Relaxed structures: MgZnSSe

One point defect at a time was put into MgZnSSe: Mg vacancy (next to 1 S and 3 Se); Se vacancy (site 4 of 4). The perfect cell has 48 atoms. Its lattice was held, and the atoms relaxed.

MgZnSSe (P3m1), relaxed in PBE (VASP):
{"group": "P3m1", "cell": {"a": 4.038, "c": 26.477}, "sites": [["Mg", "1b", "1/3", "2/3", 0.367], ["Mg", "1b", "1/3", "2/3", 0.6253], ["Mg", "1c", "2/3", "1/3", 0.4902], ["Mg", "1c", "2/3", "1/3", 0.7605], ["S", "1b", "1/3", "2/3", 0.46], ["S", "1c", "2/3", "1/3", 0.096], ["S", "1c", "2/3", "1/3", 0.3375], ["S", "1c", "2/3", "1/3", 0.8539], ["Se", "1b", "1/3", "2/3", 0.2163], ["Se", "1b", "1/3", "2/3", 0.7231], ["Se", "1b", "1/3", "2/3", 0.9745], ["Se", "1c", "2/3", "1/3", 0.588], ["Zn", "1b", "1/3", "2/3", 0.1221], ["Zn", "1b", "1/3", "2/3", 0.8804], ["Zn", "1c", "2/3", "1/3", 0.0066], ["Zn", "1c", "2/3", "1/3", 0.2485]]}

A neutral Mg vacancy (next to 1 S and 3 Se) in MgZnSSe (P3m1), 48-atom cell, spin-polarized, relaxed in PBE (VASP):
{"group": "P31m", "cell": {"a": 6.994, "c": 26.477}, "sites": [["Mg", "1a", 0, 0, 0.5099], ["Mg", "2b", "1/3", "2/3", 0.2405], ["Mg", "2b", "1/3", "2/3", 0.5081], ["Mg", "3c", 0, 0.6661, 0.6324], ["Mg", "3c", 0, 0.6701, 0.3723], ["S", "1a", 0, 0, 0.1462], ["S", "1a", 0, 0, 0.6623], ["S", "1a", 0, 0, 0.9046], ["S", "2b", "1/3", "2/3", 0.1468], ["S", "2b", "1/3", "2/3", 0.6626], ["S", "2b", "1/3", "2/3", 0.9046], ["S", "3c", 0, 0.6654, 0.5395], ["Se", "1a", 0, 0, 0.4128], ["Se", "2b", "1/3", "2/3", 0.4101], ["Se", "3c", 0, 0.6665, 0.0265], ["Se", "3c", 0, 0.6668, 0.784], ["Se", "3c", 0, 0.6974, 0.275], ["Zn", "1a", 0, 0, 0.7512], ["Zn", "1a", 0, 0, 0.9943], ["Zn", "2b", "1/3", "2/3", 0.7514], ["Zn", "2b", "1/3", "2/3", 0.9942], ["Zn", "3c", 0, 0.6669, 0.8784], ["Zn", "3c", 0, 0.6739, 0.1228]]}

A neutral Se vacancy (site 4 of 4) in MgZnSSe (P3m1), 48-atom cell, relaxed in PBE (VASP):
47
Lattice="6.0566 3.4968 0 6.0566 -3.4968 0 0 0 -26.4766" pbc="T T T"
Zn 5.673 -0.947 -26.207
Zn 10.468 -0.947 -26.207
S 2.014 -0.975 -24.182
S 6.052 -1.035 -23.942
S 10.09 -1.035 -23.942
Zn 8.071 -2.288 -23.288
Zn 3.949 -2.138 -23.307
Zn 6.136 1.359 -23.307
Se 4.018 -2.217 -20.808
Se 8.071 -2.23 -20.797
Se 6.067 1.28 -20.808
Zn 2.014 -1.06 -19.907
Zn 6.048 -1.06 -19.944
Zn 10.093 -1.06 -19.944
S 2.014 -1.096 -17.555
S 6.051 -1.098 -17.581
S 10.09 -1.098 -17.581
Mg 4.037 -2.269 -16.766
Mg 8.071 -2.261 -16.762
Mg 6.048 1.228 -16.766
S 4.033 -2.321 -14.3
S 8.071 -2.321 -14.293
S 6.052 1.175 -14.3
Mg 2.014 -1.162 -13.468
Mg 6.049 -1.157 -13.473
Mg 10.092 -1.157 -13.473
Se 6.043 -1.241 -10.879
Se 8.071 2.237 -10.869
Se 4.042 2.256 -10.879
Mg 2.014 1.084 -9.9
Mg 6.046 1.079 -9.846
Mg 10.096 1.079 -9.846
Se 2.014 0.996 -7.315
Se 6.029 0.98 -7.246
Se 10.113 0.98 -7.246
Mg 8.071 2.164 -6.309
Mg 6.087 -1.359 -6.227
Mg 3.998 2.137 -6.227
S 8.071 2.085 -3.85
S 6.119 -1.413 -3.742
S 3.966 2.084 -3.742
Zn 6.022 0.951 -3.213
Zn 10.119 0.951 -3.213
Zn 2.014 0.818 -2.683
Se 6.144 1.2 -0.716
Se 9.997 1.2 -0.716
Zn 2.014 -0.406 -0.409
